Relaxed structures: CdNi2O4

Biaxial strain was applied to CdNi2O4 in the (110) plane. Positive strain is tensile. Indices refer to the conventional cell of the ordered crystal (Fd-3m). The atoms and the rest of the lattice relaxed, so that the only stress is the imposed one.

CdNi2O4 (Fd-3m), -1.5% biaxial strain in the (110) plane, spin-polarized, relaxed in PBEsol (Quantum ESPRESSO):
{"group": "Imma", "cell": {"a": 5.883, "b": 6.087, "c": 8.32}, "sites": [["Cd", "4e", 0, 0.25, 0.1316], ["Ni", "4b", 0, 0, 0.5], ["Ni", "4d", 0.25, 0.25, 0.75], ["O", "8h", 0, 0.0439, 0.7294], ["O", "8i", 0.2085, 0.25, 0.5192]]}

CdNi2O4 (Fd-3m), -0.75% biaxial strain in the (110) plane, spin-polarized, relaxed in PBEsol (Quantum ESPRESSO):
{"group": "Imma", "cell": {"a": 5.928, "b": 6.031, "c": 8.383}, "sites": [["Cd", "4e", 0, 0.25, 0.1283], ["Ni", "4b", 0, 0, 0.5], ["Ni", "4d", 0.25, 0.25, 0.75], ["O", "8h", 0, 0.0429, 0.729], ["O", "8i", 0.2083, 0.25, 0.5202]]}

CdNi2O4 (Fd-3m), +0.75% biaxial strain in the (110) plane, spin-polarized, relaxed in PBEsol (Quantum ESPRESSO):
{"group": "Imma", "cell": {"a": 5.919, "b": 6.018, "c": 8.51}, "sites": [["Cd", "4e", 0, 0.25, 0.1286], ["Ni", "4b", 0, 0, 0.5], ["Ni", "4d", 0.25, 0.25, 0.75], ["O", "8h", 0, 0.0424, 0.7275], ["O", "8i", 0.2087, 0.25, 0.5203]]}

CdNi2O4 (Fd-3m), +1.5% biaxial strain in the (110) plane, spin-polarized, relaxed in PBEsol (Quantum ESPRESSO):
{"group": "Imma", "cell": {"a": 5.864, "b": 6.062, "c": 8.573}, "sites": [["Cd", "4e", 0, 0.25, 0.1322], ["Ni", "4b", 0, 0, 0.5], ["Ni", "4d", 0.25, 0.25, 0.75], ["O", "8h", 0, 0.0427, 0.7258], ["O", "8i", 0.2093, 0.25, 0.5192]]}

CdNi2O4 (Fd-3m), +1.5% biaxial strain in the (110) plane, other dimensions held, spin-polarized, relaxed in PBEsol (Quantum ESPRESSO):
{"group": "Imma", "cell": {"a": 5.973, "b": 6.062, "c": 8.573}, "sites": [["Cd", "4e", 0, 0.25, 0.128], ["Ni", "4b", 0, 0, 0.5], ["Ni", "4d", 0.25, 0.25, 0.75], ["O", "8h", 0, 0.043, 0.7274], ["O", "8i", 0.2079, 0.25, 0.5206]]}
